Relaxed structures: Y5ScN6

In Y5ScN6, one N atom in 24 (site 2 of 2) was replaced by Si or P. All runs used one cell of 48 atoms, in which the atoms and the lattice relaxed.

Y5ScN6 (C2/m), relaxed in r2SCAN+D3(BJ)-ATM:
{"group": "C2/m", "cell": {"a": 5.909, "b": 10.236, "c": 5.905, "beta": 109.47}, "sites": [["N", "4i", 0.2432, 0.5, 0.2548], ["N", "8j", 0.2443, 0.3376, 0.7455], ["Sc", "2d", 0, 0.5, 0.5], ["Y", "2a", 0, 0, 0], ["Y", "4g", 0, 0.335, 0], ["Y", "4h", 0, 0.1669, 0.5]]}

Si substituting for N (site 2 of 2) in Y5ScN6 (C2/m), 1 in 24, spin-polarized, relaxed in r2SCAN:
48
Lattice="-4.9724 5.1654 5.6247 -4.9803 -5.1825 5.6334 6.9828 5.1745 5.6309" pbc="T T T"
Y -1.009 1.731 2.837
N -3.013 -1.694 4.2
N -0.017 0.031 4.22
N -3.007 1.679 4.197
N -0.018 3.497 4.192
Y -1.999 -0.013 5.604
Y 1.023 1.66 5.6
Y 3.997 3.461 5.63
Y -1.973 3.454 5.651
N -3.971 -3.502 7.05
N -4.041 -0.032 7.04
N -3.982 3.491 6.99
N -1.013 5.199 6.99
N -1.018 -1.714 7.066
N -0.959 1.674 7.059
N 2.065 3.495 7.053
N 4.969 5.163 7.083
Y 0.171 3.424 8.344
Sc -3.065 5.291 8.278
Y -3.058 1.575 8.355
Y -5.937 3.435 8.449
Y -2.977 -1.751 8.455
Sc -5.969 -0.054 8.504
Sc -0.006 0.032 8.503
Y 3.025 1.725 8.473
Sc 2.997 5.182 8.475
Y -0.008 6.85 8.472
N -7.917 -0.019 9.816
N -1.916 -0.027 9.81
N -5.044 1.619 9.806
N 1.003 1.644 9.801
Si -2.03 3.533 9.794
N 1.125 5.188 9.822
N -2.002 6.925 9.84
N 0.983 8.661 9.818
Y -3.972 0.007 11.247
Y -6.966 1.684 11.23
Y 2.023 6.895 11.235
Y 1.988 3.463 11.26
Y -0.944 1.598 11.358
Y -4.111 3.447 11.407
Y -0.884 5.266 11.402
N -2.965 1.645 12.74
N 0.066 3.498 12.747
N -3.013 5.163 12.694
N 0.055 6.891 12.695
Y -1.985 3.43 14.075
Y -2.97 5.139 16.861

Si substituting for N (site 2 of 2) in Y5ScN6 (C2/m), 1 in 24, spin-polarized, relaxed in PBEsol:
48
Lattice="-4.9387 5.1258 5.5867 -4.9364 -5.1274 5.5903 6.9111 5.1231 5.5821" pbc="T T T"
Y -1.002 1.716 2.817
N -2.99 -1.667 4.163
N -0.022 0.034 4.173
N -2.994 1.665 4.16
N -0.031 3.472 4.154
Y -1.984 -0.009 5.564
Y 1.007 1.644 5.559
Y -1.962 3.424 5.613
Y 3.959 3.424 5.58
N -1.016 5.157 6.944
N -3.939 -3.456 6.995
N -1.011 -1.676 7.023
N -4.007 -0.02 6.989
N -0.952 1.657 6.988
N -3.956 3.464 6.95
N 2.039 3.459 6.99
N 4.903 5.117 7.022
Sc -3.058 5.262 8.226
Y -3.033 1.567 8.286
Y 0.163 3.387 8.272
Y -2.962 -1.725 8.389
Sc -5.927 -0.047 8.438
Sc -0.001 0.022 8.412
Y 2.989 1.704 8.4
Y -5.89 3.414 8.396
Sc 2.975 5.128 8.404
Y -0.022 6.785 8.408
N -7.85 -0.003 9.749
N -1.922 -0.014 9.743
N -4.99 1.636 9.744
N 0.985 1.647 9.735
Si -2.029 3.521 9.714
N 0.958 8.582 9.746
N 1.076 5.136 9.751
N -2.001 6.853 9.754
Y 1.99 6.834 11.146
Y -3.94 0.012 11.16
Y -6.919 1.682 11.151
Y 1.957 3.424 11.161
Y -0.942 1.592 11.26
Y -4.089 3.412 11.327
Y -0.889 5.223 11.315
N -2.956 1.648 12.63
N 0.046 3.479 12.642
N -3.025 5.133 12.632
N 0.031 6.83 12.603
Y -1.982 3.404 13.965
Y -2.962 5.102 16.73

Si substituting for N (site 2 of 2) in Y5ScN6 (C2/m), 1 in 24, spin-polarized, relaxed in r2SCAN+D3(BJ)-ATM:
48
Lattice="-4.9598 5.1526 5.6106 -4.9678 -5.1693 5.6188 6.9651 5.1618 5.6165" pbc="T T T"
Y -1.005 1.728 2.83
N -3.006 -1.689 4.189
N -0.014 0.03 4.208
N -3 1.674 4.185
N -0.018 3.487 4.182
Y -1.995 -0.012 5.59
Y 1.02 1.658 5.586
Y -1.968 3.446 5.637
Y 3.988 3.452 5.615
N -3.962 -3.491 7.031
N -1.015 -1.707 7.05
N -4.033 -0.032 7.022
N -0.957 1.67 7.041
N -3.971 3.481 6.973
N 2.061 3.485 7.034
N -1.011 5.186 6.974
N 4.955 5.149 7.067
Y -3.05 1.573 8.333
Y 0.171 3.417 8.323
Sc -3.057 5.28 8.261
Y -2.971 -1.745 8.434
Y -5.921 3.427 8.429
Sc -5.955 -0.051 8.48
Sc -0.007 0.03 8.478
Y 3.016 1.721 8.451
Sc 2.993 5.168 8.453
Y -0.008 6.833 8.45
N -7.897 -0.018 9.791
N -1.911 -0.027 9.785
N -5.031 1.617 9.782
N 1.001 1.642 9.777
Si -2.025 3.524 9.769
N 1.12 5.175 9.797
N -1.998 6.904 9.814
N 0.98 8.639 9.792
Y -3.961 0.008 11.218
Y -6.949 1.681 11.202
Y 1.981 3.453 11.23
Y 2.017 6.878 11.206
Y -0.941 1.595 11.328
Y -4.101 3.438 11.376
Y -0.883 5.253 11.371
N -2.957 1.642 12.706
N 0.065 3.489 12.714
N -3.007 5.15 12.663
N 0.057 6.872 12.665
Y -1.98 3.422 14.039
Y -2.962 5.127 16.819

Si substituting for N (site 2 of 2) in Y5ScN6 (C2/m), 1 in 24, spin-polarized, relaxed in HSE06:
48
Lattice="-4.9632 5.148 5.6106 -4.9728 -5.1686 5.6211 6.9664 5.1591 5.6118" pbc="T T T"
Y -1.007 1.727 2.831
N -3.009 -1.692 4.192
N -0.024 0.029 4.213
N -3.001 1.674 4.189
N -0.016 3.481 4.183
Y -1.998 -0.013 5.589
Y 1.02 1.657 5.582
Y -1.97 3.444 5.635
Y 3.986 3.452 5.612
N -3.965 -3.496 7.035
N -1.02 -1.713 7.048
N -4.036 -0.034 7.024
N -0.96 1.667 7.046
N -3.971 3.48 6.973
N 2.06 3.481 7.031
N -1.009 5.185 6.966
N 4.959 5.146 7.059
Y -3.058 1.572 8.335
Y 0.169 3.415 8.321
Sc -3.06 5.272 8.252
Y -2.974 -1.748 8.434
Y 3.014 1.721 8.448
Y -5.93 3.425 8.427
Y -0.011 6.83 8.447
Sc -5.959 -0.049 8.483
Sc -0.018 0.035 8.482
Sc 2.983 5.169 8.45
N -7.906 -0.024 9.792
N -1.911 -0.029 9.782
N -5.045 1.603 9.775
N 1.002 1.635 9.772
Si -2.028 3.515 9.77
N 1.126 5.172 9.794
N -2.001 6.899 9.814
N 0.979 8.632 9.791
Y -3.97 0.007 11.219
Y -6.954 1.676 11.201
Y 1.979 3.453 11.229
Y 2.014 6.873 11.202
Y -0.948 1.594 11.331
Y -4.108 3.439 11.377
Y -0.887 5.247 11.368
N -2.962 1.632 12.712
N 0.059 3.481 12.71
N -3.006 5.14 12.651
N 0.054 6.863 12.659
Y -1.986 3.419 14.038
Y -2.971 5.121 16.814

P substituting for N (site 2 of 2) in Y5ScN6 (C2/m), 1 in 24, relaxed in r2SCAN:
48
Lattice="-4.9725 5.1729 5.6326 -4.9763 -5.1655 5.6224 6.964 5.1773 5.6263" pbc="T T T"
Y -1.006 1.735 2.834
N -3.016 -1.679 4.192
N -0.002 0.031 4.198
N -3.016 1.679 4.189
N -0.033 3.504 4.19
Y -1.998 0.001 5.607
Y 1.007 1.684 5.609
Y 3.983 3.47 5.623
Y -1.978 3.466 5.651
N -4.035 -0.019 7.03
N -0.96 1.675 7.026
N -3.983 3.491 7.007
N 2.045 3.492 7.036
N -1.023 5.2 7.014
N -3.965 -3.49 7.05
N -1.017 -1.691 7.059
N 4.942 5.171 7.075
Sc -3.056 5.287 8.34
Y -2.979 -1.728 8.444
Y -3.041 1.611 8.361
Y -5.947 3.449 8.449
Y 0.134 3.439 8.354
Sc -5.971 -0.027 8.491
Sc 0.008 0.037 8.465
Y 3.005 1.738 8.456
Sc 2.994 5.192 8.466
Y -0.014 6.873 8.467
N -7.909 0.002 9.817
N -1.94 -0.007 9.812
N -5.033 1.653 9.809
N 0.989 1.672 9.808
P -2.029 3.526 9.803
N 1.082 5.191 9.82
N -2.01 6.917 9.83
N 0.973 8.669 9.822
Y -3.973 0.025 11.239
Y -6.966 1.705 11.238
Y 2.002 6.902 11.239
Y 1.995 10.334 11.241
Y -0.958 1.636 11.321
Y 1.979 3.477 11.25
Y -4.095 3.474 11.377
Y -0.917 5.27 11.371
N -2.972 1.679 12.714
N 0.041 3.518 12.72
N -3.051 5.194 12.726
N 0.033 6.902 12.697
Y -1.997 3.455 14.068

P substituting for N (site 2 of 2) in Y5ScN6 (C2/m), 1 in 24, relaxed in PBEsol:
48
Lattice="-4.9317 5.1306 5.5859 -4.9347 -5.1242 5.5773 6.9059 5.1341 5.5796" pbc="T T T"
Y -0.996 1.719 2.81
N -2.991 -1.663 4.155
N -0.001 0.03 4.164
N -2.991 1.667 4.154
N -0.033 3.475 4.155
Y -1.98 -0.001 5.564
Y -4.92 1.71 5.568
Y 0.999 1.673 5.566
Y -1.962 3.433 5.604
Y 3.953 3.438 5.578
N -3.935 -3.457 6.99
N -1.01 -1.675 7.005
N -4.007 -0.019 6.973
N -0.955 1.663 6.97
N -3.95 3.462 6.951
N 2.029 3.463 6.977
N 4.899 5.126 7.019
N -1.017 5.157 6.958
Y -3.014 1.595 8.294
Y 0.133 3.41 8.288
Sc -3.027 5.246 8.273
Y -2.957 -1.715 8.376
Sc -5.92 -0.024 8.416
Sc 0.006 0.029 8.395
Y 2.981 1.719 8.386
Y -5.894 3.421 8.383
Sc 2.974 5.143 8.395
Y -0.012 6.816 8.397
N -7.846 0.002 9.738
N -1.925 -0.006 9.732
N -4.989 1.642 9.729
N 0.978 1.661 9.728
P -2.015 3.498 9.719
N 1.067 5.147 9.739
N -1.996 6.856 9.745
N 0.962 8.599 9.737
Y -3.938 0.021 11.149
Y -6.909 1.693 11.148
Y 1.98 10.249 11.149
Y -0.949 1.624 11.228
Y 1.962 3.441 11.156
Y -4.059 3.439 11.283
Y -0.909 5.225 11.275
N -2.95 1.667 12.606
N 0.037 3.486 12.613
N -3.025 5.15 12.619
N 0.033 6.845 12.595
Y -1.978 3.424 13.953

P substituting for N (site 2 of 2) in Y5ScN6 (C2/m), 1 in 24, relaxed in r2SCAN+D3(BJ)-ATM:
48
Lattice="-4.9606 5.16 5.6188 -4.9643 -5.1527 5.6088 6.9467 5.1643 5.612" pbc="T T T"
Y -1.003 1.731 2.827
N -3.009 -1.675 4.181
N -0.001 0.03 4.188
N -3.009 1.674 4.178
N -0.033 3.495 4.18
Y -1.994 0.001 5.594
Y 1.004 1.682 5.596
Y -1.973 3.457 5.638
Y 3.974 3.461 5.61
N -3.956 -3.48 7.032
N -1.015 -1.686 7.043
N -4.028 -0.02 7.013
N -0.959 1.671 7.009
N -3.973 3.481 6.99
N 2.041 3.483 7.017
N -1.022 5.187 6.997
N 4.929 5.156 7.058
Y -3.034 1.607 8.34
Y 0.133 3.432 8.334
Sc -3.047 5.276 8.322
Y -2.973 -1.723 8.423
Sc 0.006 0.036 8.445
Y 2.998 1.733 8.434
Y -5.931 3.441 8.429
Sc 2.988 5.179 8.445
Y -0.014 6.857 8.445
Sc -5.957 -0.025 8.469
N -7.89 0.002 9.793
N -1.935 -0.007 9.787
N -5.021 1.649 9.785
N 0.985 1.667 9.784
P -2.025 3.516 9.778
N 1.077 5.178 9.795
N -2.007 6.896 9.804
N 0.969 8.647 9.797
Y -3.962 0.025 11.212
Y -6.95 1.702 11.211
Y 1.973 3.467 11.222
Y 1.996 6.885 11.211
Y 1.99 10.309 11.213
Y -0.956 1.633 11.294
Y -4.085 3.465 11.348
Y -0.916 5.257 11.342
N -2.965 1.674 12.682
N 0.04 3.507 12.688
N -3.044 5.181 12.694
N 0.034 6.883 12.668
Y -1.992 3.446 14.033

P substituting for N (site 2 of 2) in Y5ScN6 (C2/m), 1 in 24, relaxed in HSE06:
48
Lattice="-4.9593 5.1582 5.6181 -4.9638 -5.1507 5.6072 6.9459 5.1634 5.6114" pbc="T T T"
Y -1.004 1.731 2.826
N -3.007 -1.675 4.183
N -0.003 0.03 4.188
N -3.006 1.677 4.181
N -0.031 3.493 4.181
Y -1.994 0.001 5.59
Y 1.004 1.679 5.591
Y -1.972 3.455 5.634
Y 3.971 3.461 5.607
N -3.953 -3.482 7.033
N -1.011 -1.684 7.043
N -4.024 -0.018 7.013
N -0.957 1.67 7.01
N -3.97 3.484 6.991
N 2.041 3.486 7.021
N -1.022 5.185 6.996
N 4.928 5.158 7.056
Y -3.034 1.607 8.337
Y 0.133 3.429 8.33
Sc -3.05 5.268 8.311
Y -2.971 -1.724 8.421
Sc 0.005 0.038 8.439
Y 2.996 1.734 8.433
Y -5.932 3.44 8.426
Sc 2.983 5.177 8.441
Y -0.015 6.854 8.444
Sc -5.957 -0.026 8.465
N -7.888 0.003 9.792
N -1.935 -0.006 9.787
N -5.019 1.65 9.785
N 0.988 1.669 9.785
P -2.023 3.515 9.779
N 1.079 5.178 9.796
N -2.002 6.9 9.809
N 0.972 8.644 9.799
Y -3.963 0.026 11.207
Y -6.948 1.7 11.206
Y 1.973 3.469 11.219
Y 1.997 6.884 11.207
Y -0.956 1.631 11.291
Y -4.086 3.465 11.346
Y -0.915 5.257 11.341
N -2.963 1.673 12.682
N 0.043 3.511 12.689
N -3.044 5.18 12.692
N 0.034 6.88 12.666
Y -1.993 3.445 14.029
Y -2.975 5.154 16.816
